Relaxed structures: SrPdCuAsSb

In SrPdCuAsSb, every Cu atom was replaced by Zn, Ag or Au. Each began in the structure of SrPdCuAsSb, and the atoms and the lattice relaxed within its symmetry.

SrPdCuAsSb (P4/nmm), relaxed in PBEsol (our DFT code):
{"group": "P4/nmm", "origin": 2, "cell": {"a": 4.496, "c": 10.105}, "sites": [["As", "2b", 0.25, 0.75, 0.5], ["Cu", "2c", 0.25, 0.25, 0.3951], ["Pd", "2a", 0.25, 0.75, 0], ["Sb", "2c", 0.25, 0.25, 0.1398], ["Sr", "2c", 0.25, 0.25, 0.7366]]}

SrPdCuAsSb (P4/nmm), relaxed in optB88-vdW (VASP):
{"group": "P4/nmm", "origin": 2, "cell": {"a": 4.601, "c": 10.168}, "sites": [["As", "2b", 0.25, 0.75, 0.5], ["Cu", "2c", 0.25, 0.25, 0.3956], ["Pd", "2a", 0.25, 0.75, 0], ["Sb", "2c", 0.25, 0.25, 0.1386], ["Sr", "2c", 0.25, 0.25, 0.7387]]}

SrPdCuAsSb (P4/nmm), relaxed in MS-B86bl (VASP):
{"group": "P4/nmm", "origin": 2, "cell": {"a": 4.552, "c": 10.156}, "sites": [["As", "2b", 0.25, 0.75, 0.5], ["Cu", "2c", 0.25, 0.25, 0.3951], ["Pd", "2a", 0.25, 0.75, 0], ["Sb", "2c", 0.25, 0.25, 0.1367], ["Sr", "2c", 0.25, 0.25, 0.738]]}

SrPdCuAsSb (P4/nmm), relaxed in r2SCAN+SOC (our DFT code):
{"group": "P4/nmm", "origin": 2, "cell": {"a": 4.554, "c": 10.151}, "sites": [["As", "2b", 0.25, 0.75, 0.5], ["Cu", "2c", 0.25, 0.25, 0.3967], ["Pd", "2a", 0.25, 0.75, 0], ["Sb", "2c", 0.25, 0.25, 0.1389], ["Sr", "2c", 0.25, 0.25, 0.7366]]}

SrPdZnAsSb (P4/nmm), unstable to distortion according to a learned potential, relaxed in PBEsol (our DFT code):
{"group": "P4/nmm", "origin": 2, "cell": {"a": 4.628, "c": 10.127}, "sites": [["As", "2b", 0.25, 0.75, 0.5], ["Pd", "2a", 0.25, 0.75, 0], ["Sb", "2c", 0.25, 0.25, 0.1307], ["Sr", "2c", 0.25, 0.25, 0.7448], ["Zn", "2c", 0.25, 0.25, 0.3904]]}

SrPdZnAsSb (P4/nmm), unstable to distortion according to a learned potential, relaxed in MS-B86bl (VASP):
{"group": "P4/nmm", "origin": 2, "cell": {"a": 4.676, "c": 10.263}, "sites": [["As", "2b", 0.25, 0.75, 0.5], ["Pd", "2a", 0.25, 0.75, 0], ["Sb", "2c", 0.25, 0.25, 0.1274], ["Sr", "2c", 0.25, 0.25, 0.7457], ["Zn", "2c", 0.25, 0.25, 0.388]]}

SrPdZnAsSb (P4/nmm), unstable to distortion according to a learned potential, relaxed in r2SCAN+SOC (our DFT code):
{"group": "P4/nmm", "origin": 2, "cell": {"a": 4.672, "c": 10.215}, "sites": [["As", "2b", 0.25, 0.75, 0.5], ["Pd", "2a", 0.25, 0.75, 0], ["Sb", "2c", 0.25, 0.25, 0.1311], ["Sr", "2c", 0.25, 0.25, 0.7449], ["Zn", "2c", 0.25, 0.25, 0.3908]]}

SrPdAgAsSb (P4/nmm), relaxed in PBEsol (our DFT code):
{"group": "P4/nmm", "origin": 2, "cell": {"a": 4.637, "c": 10.402}, "sites": [["Ag", "2c", 0.25, 0.25, 0.3824], ["As", "2b", 0.25, 0.75, 0.5], ["Pd", "2a", 0.25, 0.75, 0], ["Sb", "2c", 0.25, 0.25, 0.1244], ["Sr", "2c", 0.25, 0.25, 0.7438]]}

SrPdAgAsSb (P4/nmm), relaxed in MS-B86bl (VASP):
{"group": "P4/nmm", "origin": 2, "cell": {"a": 4.689, "c": 10.47}, "sites": [["Ag", "2c", 0.25, 0.25, 0.382], ["As", "2b", 0.25, 0.75, 0.5], ["Pd", "2a", 0.25, 0.75, 0], ["Sb", "2c", 0.25, 0.25, 0.1221], ["Sr", "2c", 0.25, 0.25, 0.7441]]}

SrPdAgAsSb (P4/nmm), relaxed in r2SCAN+SOC (our DFT code):
{"group": "P4/nmm", "origin": 2, "cell": {"a": 4.711, "c": 10.411}, "sites": [["Ag", "2c", 0.25, 0.25, 0.3839], ["As", "2b", 0.25, 0.75, 0.5], ["Pd", "2a", 0.25, 0.75, 0], ["Sb", "2c", 0.25, 0.25, 0.1227], ["Sr", "2c", 0.25, 0.25, 0.7421]]}

SrPdAuAsSb (P4/nmm), relaxed in PBEsol (our DFT code):
{"group": "P4/nmm", "origin": 2, "cell": {"a": 4.625, "c": 10.437}, "sites": [["As", "2b", 0.25, 0.75, 0.5], ["Au", "2c", 0.25, 0.25, 0.3819], ["Pd", "2a", 0.25, 0.75, 0], ["Sb", "2c", 0.25, 0.25, 0.1255], ["Sr", "2c", 0.25, 0.25, 0.7443]]}

SrPdAuAsSb (P4/nmm), relaxed in optB88-vdW (VASP):
{"group": "P4/nmm", "origin": 2, "cell": {"a": 4.698, "c": 10.633}, "sites": [["As", "2b", 0.25, 0.75, 0.5], ["Au", "2c", 0.25, 0.25, 0.3787], ["Pd", "2a", 0.25, 0.75, 0], ["Sb", "2c", 0.25, 0.25, 0.1245], ["Sr", "2c", 0.25, 0.25, 0.7448]]}

SrPdAuAsSb (P4/nmm), relaxed in MS-B86bl (VASP):
{"group": "P4/nmm", "origin": 2, "cell": {"a": 4.661, "c": 10.495}, "sites": [["As", "2b", 0.25, 0.75, 0.5], ["Au", "2c", 0.25, 0.25, 0.3824], ["Pd", "2a", 0.25, 0.75, 0], ["Sb", "2c", 0.25, 0.25, 0.1246], ["Sr", "2c", 0.25, 0.25, 0.7445]]}

SrPdAuAsSb (P4/nmm), relaxed in r2SCAN+SOC (our DFT code):
{"group": "P4/nmm", "origin": 2, "cell": {"a": 4.672, "c": 10.461}, "sites": [["As", "2b", 0.25, 0.75, 0.5], ["Au", "2c", 0.25, 0.25, 0.3841], ["Pd", "2a", 0.25, 0.75, 0], ["Sb", "2c", 0.25, 0.25, 0.1261], ["Sr", "2c", 0.25, 0.25, 0.7432]]}

SrPdAgAsSb (P4/nmm), held on the lattice of SrPdCuAsSb, relaxed in r2SCAN (our DFT code):
{"group": "P4/nmm", "origin": 2, "cell": {"a": 4.554, "c": 10.151}, "sites": [["Ag", "2c", 0.25, 0.25, 0.3829], ["As", "2b", 0.25, 0.75, 0.5], ["Pd", "2a", 0.25, 0.75, 0], ["Sb", "2c", 0.25, 0.25, 0.1263], ["Sr", "2c", 0.25, 0.25, 0.7419]]}

SrPdAgAsSb (P4/nmm), held on the lattice of SrPdCuAsSb, relaxed in PBEsol (our DFT code):
{"group": "P4/nmm", "origin": 2, "cell": {"a": 4.496, "c": 10.105}, "sites": [["Ag", "2c", 0.25, 0.25, 0.3823], ["As", "2b", 0.25, 0.75, 0.5], ["Pd", "2a", 0.25, 0.75, 0], ["Sb", "2c", 0.25, 0.25, 0.1275], ["Sr", "2c", 0.25, 0.25, 0.7426]]}

SrPdAgAsSb (P4/nmm), held on the lattice of SrPdCuAsSb, relaxed in MS-B86bl (VASP):
{"group": "P4/nmm", "origin": 2, "cell": {"a": 4.553, "c": 10.153}, "sites": [["Ag", "2c", 0.25, 0.25, 0.3823], ["As", "2b", 0.25, 0.75, 0.5], ["Pd", "2a", 0.25, 0.75, 0], ["Sb", "2c", 0.25, 0.25, 0.1254], ["Sr", "2c", 0.25, 0.25, 0.7432]]}

SrPdAgAsSb (P4/nmm), held on the lattice of SrPdCuAsSb, relaxed in r2SCAN+SOC (our DFT code):
{"group": "P4/nmm", "origin": 2, "cell": {"a": 4.554, "c": 10.151}, "sites": [["Ag", "2c", 0.25, 0.25, 0.3829], ["As", "2b", 0.25, 0.75, 0.5], ["Pd", "2a", 0.25, 0.75, 0], ["Sb", "2c", 0.25, 0.25, 0.1264], ["Sr", "2c", 0.25, 0.25, 0.742]]}
